Relaxed structures: Ni3Si

In Ni3Si, one Ni atom in 24 was replaced by Al, Zn or As. All runs used one cell of 32 atoms, in which the atoms and the lattice relaxed.

Al substituting for Ni in Ni3Si (Pm-3m), 1 in 24, relaxed in r2SCAN:
{"group": "P4/mmm", "cell": {"a": 6.993, "c": 6.875}, "sites": [["Al", "1a", 0, 0, 0], ["Ni", "1b", 0, 0, 0.5], ["Ni", "1c", 0.5, 0.5, 0], ["Ni", "1d", 0.5, 0.5, 0.5], ["Ni", "2e", 0, 0.5, 0.5], ["Ni", "2f", 0, 0.5, 0], ["Ni", "8s", 0, 0.2504, 0.2445], ["Ni", "8t", 0.2496, 0.5, 0.2529], ["Si", "4j", 0.262, 0.262, 0], ["Si", "4k", 0.2478, 0.2478, 0.5]]}

Al substituting for Ni in Ni3Si (Pm-3m), 1 in 24, relaxed in PBEsol:
{"group": "P4/mmm", "cell": {"a": 6.987, "c": 6.869}, "sites": [["Al", "1a", 0, 0, 0], ["Ni", "1b", 0, 0, 0.5], ["Ni", "1c", 0.5, 0.5, 0], ["Ni", "1d", 0.5, 0.5, 0.5], ["Ni", "2e", 0, 0.5, 0.5], ["Ni", "2f", 0, 0.5, 0], ["Ni", "8s", 0, 0.2504, 0.2448], ["Ni", "8t", 0.2496, 0.5, 0.253], ["Si", "4j", 0.2623, 0.2623, 0], ["Si", "4k", 0.2479, 0.2479, 0.5]]}

Al substituting for Ni in Ni3Si (Pm-3m), 1 in 24, relaxed in r2SCAN+rVV10:
{"group": "P4/mmm", "cell": {"a": 6.975, "c": 6.858}, "sites": [["Al", "1a", 0, 0, 0], ["Ni", "1b", 0, 0, 0.5], ["Ni", "1c", 0.5, 0.5, 0], ["Ni", "1d", 0.5, 0.5, 0.5], ["Ni", "2e", 0, 0.5, 0.5], ["Ni", "2f", 0, 0.5, 0], ["Ni", "8s", 0, 0.2504, 0.2446], ["Ni", "8t", 0.2496, 0.5, 0.253], ["Si", "4j", 0.2619, 0.2619, 0], ["Si", "4k", 0.2478, 0.2478, 0.5]]}

Al substituting for Ni in Ni3Si (Pm-3m), 1 in 24, relaxed in HSE06:
{"group": "P4/mmm", "cell": {"a": 7.0, "c": 6.845}, "sites": [["Al", "1a", 0, 0, 0], ["Ni", "1b", 0, 0, 0.5], ["Ni", "1c", 0.5, 0.5, 0], ["Ni", "1d", 0.5, 0.5, 0.5], ["Ni", "2e", 0, 0.5, 0.5], ["Ni", "2f", 0, 0.5, 0], ["Ni", "8s", 0, 0.2499, 0.2428], ["Ni", "8t", 0.2495, 0.5, 0.2533], ["Si", "4j", 0.264, 0.264, 0], ["Si", "4k", 0.2469, 0.2469, 0.5]]}

Zn substituting for Ni in Ni3Si (Pm-3m), 1 in 24, relaxed in r2SCAN:
{"group": "P4/mmm", "cell": {"a": 6.984, "c": 6.883}, "sites": [["Ni", "1b", 0, 0, 0.5], ["Ni", "1c", 0.5, 0.5, 0], ["Ni", "1d", 0.5, 0.5, 0.5], ["Ni", "2e", 0, 0.5, 0.5], ["Ni", "2f", 0, 0.5, 0], ["Ni", "8s", 0, 0.2509, 0.247], ["Ni", "8t", 0.2498, 0.5, 0.2522], ["Si", "4j", 0.2603, 0.2603, 0], ["Si", "4k", 0.2481, 0.2481, 0.5], ["Zn", "1a", 0, 0, 0]]}

Zn substituting for Ni in Ni3Si (Pm-3m), 1 in 24, relaxed in PBEsol:
{"group": "P4/mmm", "cell": {"a": 6.975, "c": 6.878}, "sites": [["Ni", "1b", 0, 0, 0.5], ["Ni", "1c", 0.5, 0.5, 0], ["Ni", "1d", 0.5, 0.5, 0.5], ["Ni", "2e", 0, 0.5, 0.5], ["Ni", "2f", 0, 0.5, 0], ["Ni", "8s", 0, 0.2509, 0.2471], ["Ni", "8t", 0.2498, 0.5, 0.2522], ["Si", "4j", 0.2602, 0.2602, 0], ["Si", "4k", 0.2482, 0.2482, 0.5], ["Zn", "1a", 0, 0, 0]]}

Zn substituting for Ni in Ni3Si (Pm-3m), 1 in 24, relaxed in r2SCAN+rVV10:
{"group": "P4/mmm", "cell": {"a": 6.965, "c": 6.866}, "sites": [["Ni", "1b", 0, 0, 0.5], ["Ni", "1c", 0.5, 0.5, 0], ["Ni", "1d", 0.5, 0.5, 0.5], ["Ni", "2e", 0, 0.5, 0.5], ["Ni", "2f", 0, 0.5, 0], ["Ni", "8s", 0, 0.2509, 0.247], ["Ni", "8t", 0.2498, 0.5, 0.2522], ["Si", "4j", 0.2601, 0.2601, 0], ["Si", "4k", 0.2482, 0.2482, 0.5], ["Zn", "1a", 0, 0, 0]]}

Zn substituting for Ni in Ni3Si (Pm-3m), 1 in 24, relaxed in HSE06:
{"group": "P4/mmm", "cell": {"a": 6.989, "c": 6.865}, "sites": [["Ni", "1b", 0, 0, 0.5], ["Ni", "1c", 0.5, 0.5, 0], ["Ni", "1d", 0.5, 0.5, 0.5], ["Ni", "2e", 0, 0.5, 0.5], ["Ni", "2f", 0, 0.5, 0], ["Ni", "8s", 0, 0.2509, 0.2464], ["Ni", "8t", 0.2498, 0.5, 0.2525], ["Si", "4j", 0.2624, 0.2624, 0], ["Si", "4k", 0.2474, 0.2474, 0.5], ["Zn", "1a", 0, 0, 0]]}

As substituting for Ni in Ni3Si (Pm-3m), 1 in 24, relaxed in r2SCAN:
{"group": "P4/mmm", "cell": {"a": 7.013, "c": 6.88}, "sites": [["As", "1a", 0, 0, 0], ["Ni", "1b", 0, 0, 0.5], ["Ni", "1c", 0.5, 0.5, 0], ["Ni", "1d", 0.5, 0.5, 0.5], ["Ni", "2e", 0, 0.5, 0.5], ["Ni", "2f", 0, 0.5, 0], ["Ni", "8s", 0, 0.2495, 0.2429], ["Ni", "8t", 0.2494, 0.5, 0.2544], ["Si", "4j", 0.2677, 0.2677, 0], ["Si", "4k", 0.2478, 0.2478, 0.5]]}

As substituting for Ni in Ni3Si (Pm-3m), 1 in 24, relaxed in PBEsol:
{"group": "P4/mmm", "cell": {"a": 7.004, "c": 6.876}, "sites": [["As", "1a", 0, 0, 0], ["Ni", "1b", 0, 0, 0.5], ["Ni", "1c", 0.5, 0.5, 0], ["Ni", "1d", 0.5, 0.5, 0.5], ["Ni", "2e", 0, 0.5, 0.5], ["Ni", "2f", 0, 0.5, 0], ["Ni", "8s", 0, 0.2496, 0.2433], ["Ni", "8t", 0.2493, 0.5, 0.2543], ["Si", "4j", 0.2674, 0.2674, 0], ["Si", "4k", 0.2478, 0.2478, 0.5]]}

As substituting for Ni in Ni3Si (Pm-3m), 1 in 24, relaxed in r2SCAN+rVV10:
{"group": "P4/mmm", "cell": {"a": 6.995, "c": 6.862}, "sites": [["As", "1a", 0, 0, 0], ["Ni", "1b", 0, 0, 0.5], ["Ni", "1c", 0.5, 0.5, 0], ["Ni", "1d", 0.5, 0.5, 0.5], ["Ni", "2e", 0, 0.5, 0.5], ["Ni", "2f", 0, 0.5, 0], ["Ni", "8s", 0, 0.2496, 0.2429], ["Ni", "8t", 0.2494, 0.5, 0.2544], ["Si", "4j", 0.2674, 0.2674, 0], ["Si", "4k", 0.2478, 0.2478, 0.5]]}

As substituting for Ni in Ni3Si (Pm-3m), 1 in 24, relaxed in HSE06:
{"group": "P4/mmm", "cell": {"a": 7.019, "c": 6.848}, "sites": [["As", "1a", 0, 0, 0], ["Ni", "1b", 0, 0, 0.5], ["Ni", "1c", 0.5, 0.5, 0], ["Ni", "1d", 0.5, 0.5, 0.5], ["Ni", "2e", 0, 0.5, 0.5], ["Ni", "2f", 0, 0.5, 0], ["Ni", "8s", 0, 0.2482, 0.24], ["Ni", "8t", 0.2493, 0.5, 0.255], ["Si", "4j", 0.2696, 0.2696, 0], ["Si", "4k", 0.2475, 0.2475, 0.5]]}
